Relaxed structures: BaPd4SnP2

One point defect at a time was put into BaPd4SnP2: P vacancy; P-on-Pd antisite; P-on-Sn antisite. The perfect cell has 32 atoms. Its lattice was held, and the atoms relaxed.

A neutral P vacancy in BaPd4SnP2 (P4/mmm), 32-atom cell, relaxed in r2SCAN:
{"group": "I4mm", "cell": {"a": 8.159, "c": 19.684}, "sites": [["Ba", "8c", 0.2488, 0.2488, 0.75], ["P", "2a", 0, 0, 0.1571], ["P", "2a", 0, 0, 0.6578], ["P", "2a", 0, 0, 0.8476], ["P", "4b", 0, 0.5, 0.1521], ["P", "4b", 0, 0.5, 0.3473], ["Pd", "8d", 0, 0.2454, 0.4054], ["Pd", "8d", 0, 0.2482, 0.0918], ["Pd", "8d", 0, 0.2485, 0.5948], ["Pd", "8d", 0, 0.2501, 0.9078], ["Sn", "8c", 0.2439, 0.2439, 0.4988]]}

A neutral P vacancy in BaPd4SnP2 (P4/mmm), 32-atom cell, relaxed in PBEsol:
{"group": "I4mm", "cell": {"a": 8.061, "c": 19.514}, "sites": [["Ba", "8c", 0.2498, 0.2498, 0.7504], ["P", "2a", 0, 0, 0.1576], ["P", "2a", 0, 0, 0.6605], ["P", "2a", 0, 0, 0.8446], ["P", "4b", 0, 0.5, 0.1551], ["P", "4b", 0, 0.5, 0.346], ["Pd", "8d", 0, 0.2437, 0.4027], ["Pd", "8d", 0, 0.2484, 0.5965], ["Pd", "8d", 0, 0.2491, 0.0926], ["Pd", "8d", 0, 0.2497, 0.9069], ["Sn", "8c", 0.2426, 0.2426, 0.4987]]}

A neutral P-on-Pd antisite in BaPd4SnP2 (P4/mmm), 32-atom cell, relaxed in r2SCAN:
32
Lattice="0 8.1593 0 -8.1593 0 0 4.0796 4.0796 9.8418" pbc="T T T"
Ba -8.147 4.096 0.005
Ba -8.147 8.153 0.005
P -2.239 2.045 1.805
P -6.1 6.124 1.876
P -1.997 6.124 1.852
P -6.62 2.045 2.22
Pd 0.01 6.124 3.034
Pd -4.21 2.045 3.099
Pd -6.05 4.144 3.11
Pd -2.033 4.064 3.059
Pd -4.024 6.124 3.054
Pd -6.05 8.105 3.11
Pd -2.033 8.185 3.059
P -0.51 2.045 3.185
Sn -4.042 4.106 4.92
Sn -4.042 8.143 4.92
Sn 0.059 4.156 4.96
Sn 0.059 8.092 4.96
Pd -2.015 4.091 6.741
Pd -2.015 8.158 6.741
Pd -4.048 10.204 6.729
Pd 2.089 4.091 6.752
Pd -4.041 6.124 6.759
Pd 2.089 8.158 6.752
Pd 0.032 10.204 6.795
Pd 0.047 6.124 6.86
P -2.016 10.204 7.933
P 2.072 10.204 7.939
P -2.016 6.124 7.975
P 2.104 6.124 7.97
Ba -0.02 8.211 9.82
Ba -0.02 12.198 9.82

A neutral P-on-Pd antisite in BaPd4SnP2 (P4/mmm), 32-atom cell, relaxed in PBEsol:
32
Lattice="0 8.0609 0 -8.0609 0 0 4.0304 4.0304 9.7571" pbc="T T T"
Ba -8.043 4.044 0.012
Ba -8.043 8.058 0.012
P -2.222 2.02 1.692
P -6.028 6.051 1.832
P -1.978 6.051 1.79
P -6.503 2.02 2.157
Pd -4.151 2.02 3.032
Pd -2.01 4.001 2.992
Pd -3.968 6.051 3.014
Pd 0.002 6.051 2.988
Pd -2.01 8.1 2.992
P -0.504 2.02 3.113
Pd -5.978 4.095 3.071
Pd -5.978 8.006 3.071
Sn -3.984 4.043 4.878
Sn 0.052 4.098 4.911
Sn 0.052 8.003 4.911
Sn -3.984 8.058 4.878
Pd -1.988 4.039 6.718
Pd 2.061 4.038 6.723
Pd -3.992 6.051 6.715
Pd -1.988 8.063 6.718
Pd 2.061 8.063 6.723
Pd -4.002 10.081 6.717
Pd 0.047 6.051 6.82
Pd 0.033 10.081 6.753
P -1.994 6.051 7.948
P 2.08 6.051 7.943
P -1.989 10.081 7.922
P 2.044 10.081 7.934
Ba -0.037 8.114 9.741
Ba -0.037 12.048 9.741

A neutral P-on-Sn antisite in BaPd4SnP2 (P4/mmm), 32-atom cell, relaxed in r2SCAN:
{"group": "I4/mmm", "cell": {"a": 8.159, "c": 19.684}, "sites": [["Ba", "4d", 0, 0.5, 0.25], ["Ba", "4e", 0, 0, 0.2474], ["P", "2a", 0, 0, 0], ["P", "16m", 0.2438, 0.2438, 0.1501], ["Pd", "16n", 0, 0.2377, 0.0809], ["Pd", "16n", 0, 0.2556, 0.4047], ["Sn", "2b", 0, 0, 0.5], ["Sn", "4c", 0, 0.5, 0]]}

A neutral P-on-Sn antisite in BaPd4SnP2 (P4/mmm), 32-atom cell, relaxed in PBEsol:
{"group": "I4/mmm", "cell": {"a": 8.061, "c": 19.514}, "sites": [["Ba", "4d", 0, 0.5, 0.25], ["Ba", "4e", 0, 0, 0.247], ["P", "2a", 0, 0, 0], ["P", "16m", 0.2427, 0.2427, 0.1524], ["Pd", "16n", 0, 0.2381, 0.0814], ["Pd", "16n", 0, 0.2553, 0.4031], ["Sn", "2b", 0, 0, 0.5], ["Sn", "4c", 0, 0.5, 0]]}
